Crystal record: HfZrTa4Mo2C6 (Pm)

This crystal was derived from HfTa2MoC3 (R3m; itself made from Ta4C3 by substitution) by replacing 50% of the Hf by Zr in an ordered pattern.

Structure relaxed by r2SCAN in our DFT code. Relaxed separately: the hybrid HSE06 (our DFT code), PBEsol (our DFT code) and the machine-learned potential PET-MAD-S 1.6.

Computing times, on virtual CPUs of a shared AMD EPYC server
Method | k-points | One run
r2SCAN (our DFT code) | 11×6×3 | 2.9 min on 1 CPU
r2SCAN (GPAW) | 11×6×3 | not given
PBEsol (our DFT code) | 11×6×3 | 2 min on 1 CPU
r2SCAN+SOC (our DFT code) | 11×6×3 | 3.7 min on 2 CPUs
HSE12s (our DFT code) | 10×6×3 | 2.9 min on 6 CPUs
HSE06 (our DFT code) | 10×6×3 | 4.6 min on 6 CPUs
PET-MAD-S 1.6 | n/a | under 1 s on 1 CPU
One run is the wall time to compute the 14-atom cell from scratch, at fixed geometry with those k-points, plus any analysis of its bands, orbitals and charges, which differs between methods.

The formation energy's elemental references include diamond-cubic C. HSE06 tends to make a metal's bands too wide and its moments too large, so a GGA is often nearer to measurement. The density of states is a broadened average over interpolated bands, and can be 20% or more from the value at the Fermi level itself.

The crystal is monoclinic (Pm). Its primitive cell in fractional coordinates:
a, b, c = 3.127, 5.414, 10.44 Å; α, β, γ = 99.94°, 90°, 90°
C 0.5 0.0069 0.5152
C 0 0.5025 0.514
C 0 0.9964 0.99
C 0.5 0.4971 0.9898
C 0 0.0829 0.2409
C 0.5 0.5775 0.2397
Mo 0.5 0.8732 0.1183
Mo 0 0.3725 0.1179
Zr 0 0.7936 0.3812
Hf 0.5 0.2937 0.3816
Ta 0.5 0.1247 0.874
Ta 0 0.6247 0.8736
Ta 0 0.2122 0.6373
Ta 0.5 0.712 0.6366

Property | Method and value
Formation energy (eV/atom) | r2SCAN gives −0.597, HSE06 gives −0.590, PBEsol gives −0.543, PET-MAD-S 1.6 gives −0.596
Volume per atom (Å³) | r2SCAN gives 12.43, HSE06 gives 12.29, PBEsol gives 12.21, PET-MAD-S 1.6 gives 12.36
Bulk modulus (GPa) | PET-MAD-S 1.6 gives 250
Density of states within 0.4 eV of E_F (states/eV per atom) | r2SCAN gives 0.26, HSE06 gives 0.17, PBEsol gives 0.32

It has no band gap in r2SCAN, and the states at the Fermi level are mainly Ta d and Mo d. It has none in HSE12s or HSE06 either.

At 0 K, PET-MAD-S 1.6 finds no imaginary vibration in a supercell of 56 atoms.